Relaxed structures: BaAuBiSe3

Films of BaAuBiSe3 were cut with (001) or (100) faces. Each has the bulk's composition, and bare surfaces. Indices refer to the conventional cell of the ordered crystal (P21/m). The in-plane lattice was held at the bulk's, and all atoms relaxed.

The (001) surface of BaAuBiSe3 (P21/m), 9.1 Å film, relaxed in PBEsol (VASP):
12
Lattice="8.6486 0 0 0 4.2464 0 0 0 19.8819" pbc="T T F"
Se 7.582 1.062 6.508
Se 3.489 1.062 6.746
Bi 5.412 3.185 6.945
Ba 1.153 3.185 7.696
Au 7.224 1.062 9.04
Se 5.458 3.185 9.697
Se 1.031 1.062 10.185
Au 7.913 3.185 10.842
Ba 5.336 1.062 12.186
Bi 1.077 1.062 12.937
Se 3 3.185 13.136
Se 7.555 3.185 13.374

The (100) surface of BaAuBiSe3 (P21/m), 8.4 Å film, relaxed in PBEsol (VASP):
12
Lattice="4.2464 0 0 0 9.3596 0 0 0 20.3845" pbc="T T F"
Se 3.185 7.151 6.267
Bi 3.185 9.264 7.814
Se 3.185 3.123 8.03
Ba 1.062 5.744 8.079
Au 1.062 2.728 9.335
Se 1.062 8.595 9.52
Se 3.185 6.131 10.864
Au 3.185 2.64 11.05
Ba 3.185 8.983 12.306
Se 1.062 2.244 12.354
Bi 1.062 5.463 12.57
Se 1.062 7.576 14.118
